Relaxed structures: NbN

In NbN, a fraction x of the Nb atoms was replaced by Ta. Every composition used one cell of 8 atoms with 4 of these sites, and the atoms and the lattice relaxed.

NbN (I41md), relaxed in rSCAN (VASP):
{"group": "I4_1md", "cell": {"a": 2.922, "c": 10.357}, "sites": [["N", "4a", 0, 0, 0.0822], ["Nb", "4a", 0, 0, 0.5005]]}

TaNb3N4 (C2), relaxed in r2SCAN (VASP):
{"group": "C2", "cell": {"a": 4.108, "b": 10.293, "c": 4.108, "beta": 90.04}, "sites": [["N", "2a", 0, 0.9191, 0], ["N", "2b", 0, 0.4189, 0.5], ["N", "4c", 0.2486, 0.6668, 0.2484], ["Nb", "2b", 0, 0, 0.5], ["Nb", "4c", 0.2492, 0.2493, 0.2502], ["Ta", "2a", 0, 0.4995, 0]]}

TaNb3N4 (C2), relaxed in rSCAN (VASP):
{"group": "C2", "cell": {"a": 4.125, "b": 10.329, "c": 4.125, "beta": 90.11}, "sites": [["N", "2a", 0, 0.9198, 0], ["N", "2b", 0, 0.4196, 0.5], ["N", "4c", 0.2475, 0.666, 0.2473], ["Nb", "2b", 0, 0.0002, 0.5], ["Nb", "4c", 0.249, 0.2492, 0.2503], ["Ta", "2a", 0, 0.4995, 0]]}

TaNb3N4 (C2), relaxed in AM05 (SIESTA):
{"group": "C2", "cell": {"a": 4.084, "b": 10.234, "c": 4.084, "beta": 90.03}, "sites": [["N", "2a", 0, 0.9189, 0], ["N", "2b", 0, 0.4188, 0.5], ["N", "4c", 0.2486, 0.6667, 0.2484], ["Nb", "2b", 0, 0.0001, 0.5], ["Nb", "4c", 0.2492, 0.2494, 0.2503], ["Ta", "2a", 0, 0.4996, 0]]}

TaNbN2 (Pc), relaxed in rSCAN (VASP):
{"group": "Pc", "cell": {"a": 4.118, "b": 4.119, "c": 5.545, "beta": 111.79}, "sites": [["N", "2a", 0.4201, 0.1276, 0.8355], ["N", "2a", 0.9155, 0.3774, 0.3359], ["Nb", "2a", 0.001, 0.1248, 0.9999], ["Ta", "2a", 0.4982, 0.375, 0.4982]]}

TaNbN2 (Pc), relaxed in AM05 (SIESTA):
{"group": "Pc", "cell": {"a": 4.083, "b": 4.084, "c": 5.502, "beta": 111.78}, "sites": [["N", "2a", 0.0835, 0.3765, 0.6643], ["N", "2a", 0.581, 0.1265, 0.1646], ["Nb", "2a", 0.9994, 0.1248, 0.0002], ["Ta", "2a", 0.5015, 0.3748, 0.5014]]}

Ta3NbN4 (C2), relaxed in r2SCAN (VASP):
{"group": "C2", "cell": {"a": 4.109, "b": 10.267, "c": 4.109, "beta": 90.03}, "sites": [["N", "2a", 0, 0.9168, 0], ["N", "2b", 0, 0.417, 0.5], ["N", "4c", 0.2487, 0.1689, 0.2514], ["Nb", "2a", 0, 0.4995, 0], ["Ta", "2b", 0, 0.9989, 0.5], ["Ta", "4c", 0.2492, 0.7497, 0.25]]}

Ta3NbN4 (C2), relaxed in PBEsol (VASP):
{"group": "C2", "cell": {"a": 4.086, "b": 10.211, "c": 4.086, "beta": 90.01}, "sites": [["N", "2a", 0, 0.9169, 0], ["N", "2b", 0, 0.4171, 0.5], ["N", "4c", 0.249, 0.1686, 0.2511], ["Nb", "2a", 0, 0.4996, 0], ["Ta", "2b", 0, 0.9991, 0.5], ["Ta", "4c", 0.2493, 0.7498, 0.2499]]}

Ta3NbN4 (C2), relaxed in rSCAN (VASP):
{"group": "C2", "cell": {"a": 4.112, "b": 10.271, "c": 4.112, "beta": 90.1}, "sites": [["N", "2a", 0, 0.9163, 0], ["N", "2b", 0, 0.416, 0.5], ["N", "4c", 0.2478, 0.6696, 0.7523], ["Nb", "2b", 0, 0.9997, 0.5], ["Ta", "2a", 0, 0.4987, 0], ["Ta", "4c", 0.2491, 0.2498, 0.75]]}

Ta3NbN4 (C2), relaxed in AM05 (SIESTA):
{"group": "C2", "cell": {"a": 4.082, "b": 10.207, "c": 4.084, "beta": 90.03}, "sites": [["N", "2a", 0, 0.9167, 0], ["N", "2b", 0, 0.4169, 0.5], ["N", "4c", 0.2487, 0.1688, 0.2514], ["Nb", "2a", 0, 0.4996, 0], ["Ta", "2b", 0, 0.9991, 0.5], ["Ta", "4c", 0.2492, 0.7498, 0.2499]]}

TaN (I41md), relaxed in rSCAN (VASP):
{"group": "I4_1md", "cell": {"a": 2.903, "c": 10.242}, "sites": [["N", "4a", 0, 0, 0.0821], ["Ta", "4a", 0, 0, 0.5006]]}

TaN (started in I41md), relaxed in AM05 (SIESTA):
{"group": "Fdd2", "cell": {"a": 4.082, "b": 4.084, "c": 10.195}, "sites": [["N", "8a", 0, 0, 0.9179], ["Ta", "8a", 0, 0, 0.4995]]}
